Magnetic moments of Li3TlCr2F12 (P-3)

The starting structure is that of Li2MnF6 (P-3), with Mn replaced by Cr, and the Li on one of its sites replaced by Tl.

VASP relaxed the atoms and the lattice in PBE+U, with PBE PAW potentials (Li_sv, F, Cr_pv, Tl_d), a 520 eV cutoff, Gaussian smearing of 0.05 eV, U = 3.7 eV on Cr d and 5×5×3 k-points along the computed cell's own vectors. r2SCAN was run once at that geometry, with no U, from the same starting spins. Its potential for Cr has the 3p shell in the core. The spins are collinear and spin–orbit coupling is left out, so no moment has an orbital part. An atom's moment is the part within a sphere round it, so the atoms' moments needn't add up to the cell's. In a test, such moments on V to Ni lay typically 0.2 to 0.4 μB from measured ordered moments. In a test, a search of spin orders like the one below ended with antiparallel spins for three in four known antiferromagnets, and with parallel ones for seven in eight ferromagnets.

Computing times, on virtual CPUs of a shared server
Method | k-points | Work | Runs | Total CPU time
PBE+U (VASP) | 5×5×3 | 1 cell of 18 atoms, relaxed | 3 | 40 min
r2SCAN (VASP) | 5×5×3 | 1 cell of 18 atoms, fixed geometry | 1 | 49 min
A total includes any relaxation, mostly from another method's geometry, and further runs for band edges, spin states, other properties or references, whose cells and meshes can differ.

The atoms moved far, or the cell changed much in shape, as it relaxed. So its bonds may not be those of the starting structure. The PBE+U formation energy is against the pure elements, each relaxed by the same method but with no U on Cr. It includes the fitted corrections of Wang et al. (2021) that the Materials Project uses: −0.462 eV for each F and −1.999 eV for each Cr. In a test on known compounds, such values lay typically 0.05 eV per atom from measured enthalpies, and over 0.18 in one case of ten. It doesn't show whether the crystal is stable against other compounds.

The crystal is trigonal (P-3). Its 18-atom cell in fractional coordinates:
a, b, c = 5.135, 5.135, 9.502 Å; α, β, γ = 90°, 90°, 120°
Li 0.3333 0.6667 0.0646
Li 0 0 0
Li 0.6667 0.3333 0.9354
F 0.335 0.977 0.637
F 0.3628 0.0384 0.1172
F 0.9616 0.3245 0.1172
F 0.023 0.358 0.637
F 0.3245 0.3628 0.8828
F 0.358 0.335 0.363
F 0.642 0.665 0.637
F 0.6755 0.6372 0.1172
F 0.977 0.642 0.363
F 0.0384 0.6755 0.8828
F 0.6372 0.9616 0.8828
F 0.665 0.023 0.363
Cr 0.3333 0.6667 0.7569
Cr 0.6667 0.3333 0.2431
Tl 0 0 0.5

Spin moments in μB, in the same order of atoms:
PBE+U: 0.00 0.00 0.00 0.00 0.00 0.00 0.00 0.00 0.00 0.00 0.00 0.00 0.00 0.00 0.00 2.91 2.91 0.01
r2SCAN: 0.00 0.00 0.00 0.01 0.01 0.01 0.01 0.01 0.01 0.01 0.01 0.01 0.01 0.01 0.01 2.86 2.86 0.02

Property | Method and value
Net spin moment of the 18-atom cell | PBE+U gives 6.00 μB, r2SCAN gives 6.00 μB
Formation energy | PBE+U gives −2.901 eV/atom
Volume | PBE+U gives 12.05 Å³ per atom

In PBE+U the state given has parallel spins, and a gap at the computed k-points. Its spins started with sizes of 4 μB on Cr. The crystal was first relaxed from a start with parallel spins, and one other pattern of signs was then tried at that geometry. The first state is the one given. The other had antiparallel spins that cancel, and lay within 1 meV per atom of Cr of it, above or below. So small a difference leaves the true order open. The relaxation kept the symmetry of the atoms and their starting spins. Any distortions of under 0.02 Å were then averaged out.